Crystal record: SrCuO2 (Cmmm)

SrCuO2 was built from SrAgO2 (Cmmm) by replacing Ag by Cu.

r2SCAN: meta-GGA DFT (VASP), gave the structure
PBEsol: plane-wave DFT (VASP), relaxed for itself
MACE-MPA-0: machine-learned potential, relaxed for itself

Computing times, on virtual CPUs of a shared AMD EPYC server
Method | k-points | One run
r2SCAN (VASP) | 6×6×11 | not given
r2SCAN (GPAW) | 6×6×11 | 3.9 min on 8 CPUs
PBEsol (VASP) | 6×6×11 | not given
HLE17 (VASP) | 6×6×11 | not given
HSE06 (VASP) | 6×6×10 | not given
MACE-MPA-0 | n/a | under 1 s on 1 CPU
PBEsol+DMFT (w2dynamics) | 12×6×6 | not given
One run is the wall time to compute the 8-atom cell from scratch, at fixed geometry with those k-points, plus any analysis of its bands, orbitals and charges, which differs between methods. HSE06 (VASP) takes its exact exchange from every second k-point along each axis. DMFT's k-points and times are for primitive cells, which can have fewer atoms, and one run covers its bands and all the iterations of its loop.

A machine-learned potential finds that this structure, once disturbed, distorts and gains at least 100 meV per atom. The density of states is a broadened average over interpolated bands, and can be 20% or more from the value at the Fermi level itself.

The crystal is orthorhombic (Cmmm). Its primitive cell in extended XYZ format, in Å:
8
Lattice="3.6851 -4.8194 0 3.6851 4.8194 0 0 0 3.1844" pbc="T T T"
O 1.17 0 1.592
O 6.2 0 1.592
O 3.685 -1.839 0
O 3.685 1.839 0
Sr 1.843 2.41 1.592
Sr 1.843 -2.41 1.592
Cu 0 0 0
Cu 3.685 0 0

Formation energy (eV/atom): r2SCAN gives −1.767, PBEsol gives −1.641, MACE-MPA-0 gives −1.701
Volume per atom (Å³): r2SCAN gives 14.14, PBEsol gives 13.92, MACE-MPA-0 gives 14.63
Bulk modulus (GPa): MACE-MPA-0 gives 84
Density of states at E_F (states/eV per atom): r2SCAN gives 0.45, PBEsol gives 0.55

It has no band gap in r2SCAN, and the states at the Fermi level are mainly Cu d and O p. Dynamical mean-field theory (PBEsol+DMFT in w2dynamics; U = 9.4 eV and J = 0.98 eV on Cu d; a static U of 8 eV on O p) describes the paramagnet at 600 K. Such results depend on U and J, and a gap is typically 0.6 eV off. The paramagnet is an insulator, whose states are 36% Cu d just below the gap and 32% just above. It has a gap of about 0.6 eV and no large unscreened d moment. These are doubtful, since the loop parted the Cu sites' d counts by 0.6 electrons, which may be an artefact of its fixed density.

A sample of this composition has been made, with a cell that fits Cmcm (Karmakar and Singh, 2015).

At 0 K, MACE-MPA-0 finds no imaginary vibration in a supercell of 16 atoms.